Orthorhombic Pb4Sn4SeS5Te2 from first principles

This crystal was derived from Pb2Sn2S3Te (Pmm2; itself made from PbS by substitution) by replacing 16.7% of the S by Se in an ordered pattern.

The geometry is from r2SCAN (VASP, 450 eV cutoff) under symmetry constraints. Values from PBEsol (VASP), the machine-learned potential PET-OMat-S and BEEF-vdW (VASP) follow a separate relaxation.

Computing times, on virtual CPUs of a shared Intel Xeon server
Method | k-points | One run
r2SCAN (VASP) | 4×4×4 | 3.8 min on 6 CPUs
PBEsol (VASP) | 4×4×4 | 4.7 min on 2 CPUs
BEEF-vdW (VASP) | 4×4×4 | 4.5 min on 8 CPUs
Hartree-Fock (VASP) | 2×2×2 | 8.5 min on 16 CPUs
HSE06 (VASP) | 2×2×2 | 3.2 min on 16 CPUs
PET-OMat-S | n/a | under 1 s on 1 CPU
One run is the wall time to compute the 16-atom cell from scratch, at fixed geometry with those k-points, plus any analysis of its bands, orbitals and charges, which differs between methods.

A machine-learned potential finds that this structure, once disturbed, distorts and gains at least 8 meV per atom. The formation energy's elemental references include the S8 molecule. BEEF-vdW is a GGA with nonlocal correlation for dispersion forces, fitted with surface chemistry in mind.

{"space_group": "Fmm2 (No. 42)", "abc_angstrom": [8.528, 12.174, 17.604], "angles": [90, 90, 90], "sites": [["Se", "4a", 0, 0, 0.0641], ["S", "4a", 0, 0, 0.5631], ["S", "8b", 0.25, 0.25, 0.199], ["S", "8b", 0.25, 0.25, 0.4455], ["Sn", "8d", 0.2462, 0, 0.4447], ["Sn", "8c", 0, 0.2498, 0.2989], ["Te", "4a", 0, 0, 0.8215], ["Te", "4a", 0, 0, 0.3169], ["Pb", "8d", 0.2558, 0, 0.179], ["Pb", "8c", 0, 0.2535, 0.0501]]}

Property | r2SCAN | PBEsol | PET-OMat-S | BEEF-vdW
Formation energy (eV/atom) | −0.461 | −0.416 | −0.420 | −0.473
Volume per atom (Å³) | 28.55 | 27.24 | 29.01 | 30.05

It has no band gap in r2SCAN.

At 0 K, PET-OMat-S finds it unstable, with imaginary vibration at the zone centre (down to 110i cm⁻¹).